Crystal record: LiKSO4 (I-4)

This crystal was derived from LiAgSO4 (I-4) by replacing Ag by K.

Method
We optimised the atoms and lattice with plane-wave r2SCAN in our DFT code, keeping the symmetry. For comparison we relaxed it with the hybrid HSE06 (VASP) and PBEsol (our DFT code).

Computing times, on virtual CPUs of a shared AMD EPYC server
Method | k-points | One run
r2SCAN (our DFT code) | 7×7×7 | 45 s on 1 CPU
PBEsol (our DFT code) | 7×7×7 | 26 s on 1 CPU
r2SCAN+D3(BJ) (our DFT code) | 7×7×7 | 23 s on 1 CPU
TM (VASP) | 7×7×7 | not given
DD-RSH-CAM (our DFT code) | 4×4×4 | 44 s on 1 CPU
HSE06 (VASP) | 3×3×3 | not given
RPA@r2SCAN (VASP) | n/a | not given
One run is the wall time to compute the 7-atom cell from scratch, at fixed geometry with those k-points, plus any analysis of its bands, orbitals and charges, which differs between methods. One run of DD-RSH-CAM (our DFT code) leaves out the run for its permittivity. Semilocal runs correct the energies, forces and stresses of HSE06 (VASP) for a coarse k-mesh, and a single run's time leaves them out. The RPA's time for a cell covers about twenty starts of its program, on the primitive cell and several k-meshes, which count as one run.

The formation energy's elemental references include the S8 molecule. The HSE06 k-mesh is coarse, which can put its gap about 0.05 eV off.

Structure
The crystal is tetragonal (I-4). Its primitive cell in extended XYZ format, in Å:
7
Lattice="-2.7005 2.7005 3.7796 2.7005 -2.7005 3.7796 2.7005 2.7005 -3.7796" pbc="T T T"
Li 0 0 0
O 1.565 -0.434 1.046
O 2.266 1.135 2.734
O 3.836 0.434 1.046
O 3.134 -1.135 2.734
S 2.7 0 1.89
K 0 0 3.78

K has 4 O at 2.74 Å; Li has 4 O at 1.93 Å; S has 4 O at 1.48 Å.

Properties
Band gap (eV): r2SCAN gives 6.08, HSE06 gives 7.15, PBEsol gives 5.47
Formation energy (eV/atom): r2SCAN gives −2.025, HSE06 gives −2.023, PBEsol gives −1.960
Volume per atom (Å³): r2SCAN gives 15.75, HSE06 gives 15.86, PBEsol gives 15.80
Harmonic-mean electron mass (m_e): r2SCAN gives 0.624, HSE06 gives 0.630, PBEsol gives 0.620
Long-wavelength refractive index: r2SCAN gives 1.43, PBEsol gives 1.45
Highest TO phonon at Γ (cm⁻¹): r2SCAN gives 1126, HSE06 gives 1132, PBEsol gives 1102

In r2SCAN the gap is direct; the valence edge is mainly O p; the conduction edge is mainly K s and O s. The hybrid DD-RSH-CAM in our DFT code disagrees on the band gap, giving 10.86 eV. The cohesive energies that follow leave out zero-point motion and spin-orbit coupling. Auxiliary-field quantum Monte Carlo (AFQMC, in our DFT code with VASP) gives a cohesive energy of 4.39 ± 0.07 eV/atom at the r2SCAN geometry, while PBEsol gives 4.73, r2SCAN gives 4.38, Hartree-Fock gives 2.59 and the RPA on Hartree-Fock's orbitals gives 4.02.

Stability
At 0 K, r2SCAN finds it unstable, with imaginary vibration at the zone centre (down to 28i cm⁻¹). The RPA's numerical error is about 5 meV per atom in a crystal with a clear gap and 15 in one without, or at times three times that, so it doesn't resolve smaller differences. In RPA@r2SCAN (VASP), at the r2SCAN geometry, this crystal's formation energy from the elements is −2.034 eV/atom.